Relaxed structures: MgVRh4Ga2

In MgVRh4Ga2, every Rh atom was replaced by Co or Ir. Each began in the structure of MgVRh4Ga2, and the atoms and the lattice relaxed within its symmetry.

MgVRh4Ga2 (P4/mmm), spin-polarized, relaxed in LDA (GPAW):
{"group": "P4/mmm", "cell": {"a": 4.215, "c": 5.988}, "sites": [["Ga", "1b", 0, 0, 0.5], ["Ga", "1c", 0.5, 0.5, 0], ["Mg", "1a", 0, 0, 0], ["Rh", "4i", 0, 0.5, 0.2577], ["V", "1d", 0.5, 0.5, 0.5]]}

MgVRh4Ga2 (P4/mmm), spin-polarized, relaxed in BEEF-vdW (VASP):
{"group": "P4/mmm", "cell": {"a": 4.322, "c": 6.113}, "sites": [["Ga", "1b", 0, 0, 0.5], ["Ga", "1c", 0.5, 0.5, 0], ["Mg", "1a", 0, 0, 0], ["Rh", "4i", 0, 0.5, 0.2582], ["V", "1d", 0.5, 0.5, 0.5]]}

MgVRh4Ga2 (P4/mmm), spin-polarized, relaxed in r2SCAN (VASP):
{"group": "P4/mmm", "cell": {"a": 4.278, "c": 6.02}, "sites": [["Ga", "1b", 0, 0, 0.5], ["Ga", "1c", 0.5, 0.5, 0], ["Mg", "1a", 0, 0, 0], ["Rh", "4i", 0, 0.5, 0.2568], ["V", "1d", 0.5, 0.5, 0.5]]}

MgVIr4Ga2 (P4/mmm), spin-polarized, unstable to distortion according to a learned potential, relaxed in LDA (GPAW):
{"group": "P4/mmm", "cell": {"a": 4.249, "c": 5.998}, "sites": [["Ga", "1b", 0, 0, 0.5], ["Ga", "1c", 0.5, 0.5, 0], ["Ir", "4i", 0, 0.5, 0.2567], ["Mg", "1a", 0, 0, 0], ["V", "1d", 0.5, 0.5, 0.5]]}

MgVIr4Ga2 (P4/mmm), spin-polarized, unstable to distortion according to a learned potential, relaxed in BEEF-vdW (VASP):
{"group": "P4/mmm", "cell": {"a": 4.339, "c": 6.125}, "sites": [["Ga", "1b", 0, 0, 0.5], ["Ga", "1c", 0.5, 0.5, 0], ["Ir", "4i", 0, 0.5, 0.2567], ["Mg", "1a", 0, 0, 0], ["V", "1d", 0.5, 0.5, 0.5]]}

MgVIr4Ga2 (P4/mmm), spin-polarized, unstable to distortion according to a learned potential, relaxed in r2SCAN (VASP):
{"group": "P4/mmm", "cell": {"a": 4.305, "c": 6.039}, "sites": [["Ga", "1b", 0, 0, 0.5], ["Ga", "1c", 0.5, 0.5, 0], ["Ir", "4i", 0, 0.5, 0.2556], ["Mg", "1a", 0, 0, 0], ["V", "1d", 0.5, 0.5, 0.5]]}

MgVCo4Ga2 (P4/mmm), held on the lattice of MgVRh4Ga2, spin-polarized, relaxed in PBEsol (VASP):
{"group": "P4/mmm", "cell": {"a": 4.247, "c": 6.023}, "sites": [["Co", "4i", 0, 0.5, 0.2735], ["Ga", "1b", 0, 0, 0.5], ["Ga", "1c", 0.5, 0.5, 0], ["Mg", "1a", 0, 0, 0], ["V", "1d", 0.5, 0.5, 0.5]]}

MgVCo4Ga2 (P4/mmm), held on the lattice of MgVRh4Ga2, spin-polarized, relaxed in r2SCAN (VASP) (doubtful):
{"group": "P4/mmm", "cell": {"a": 4.278, "c": 6.022}, "sites": [["Co", "4i", 0, 0.5, 0.273], ["Ga", "1b", 0, 0, 0.5], ["Ga", "1c", 0.5, 0.5, 0], ["Mg", "1a", 0, 0, 0], ["V", "1d", 0.5, 0.5, 0.5]]}
